Relaxed structures: CuInSe2

The crystal structure of CuInSe2 was changed from I-42d to P-4m2 or P3m1. The composition was held, and the atoms and the lattice relaxed within each structure's symmetry.

CuInSe2 (P-4m2), relaxed in N12 (VASP):
{"group": "P-4m2", "cell": {"a": 4.11, "c": 5.762}, "sites": [["Cu", "1a", 0, 0, 0], ["In", "1c", 0.5, 0.5, 0.5], ["Se", "2g", 0, 0.5, 0.2215]]}

CuInSe2 (P3m1), relaxed in r2SCAN (our DFT code):
{"group": "P3m1", "cell": {"a": 4.097, "c": 6.77}, "sites": [["Cu", "1a", 0, 0, 0.9988], ["In", "1b", "1/3", "2/3", 0.4421], ["Se", "1a", 0, 0, 0.6265], ["Se", "1b", "1/3", "2/3", 0.068]]}

CuInSe2 (P3m1), relaxed in N12 (VASP):
{"group": "P3m1", "cell": {"a": 4.088, "c": 6.746}, "sites": [["Cu", "1a", 0, 0, 0.0039], ["In", "1b", "1/3", "2/3", 0.4411], ["Se", "1a", 0, 0, 0.623], ["Se", "1b", "1/3", "2/3", 0.0674]]}

CuInSe2 (P3m1), relaxed in LDA (SIESTA):
{"group": "P3m1", "cell": {"a": 4.048, "c": 6.658}, "sites": [["Cu", "1a", 0, 0, 0.0009], ["In", "1b", "1/3", "2/3", 0.4416], ["Se", "1a", 0, 0, 0.6317], ["Se", "1b", "1/3", "2/3", 0.0612]]}
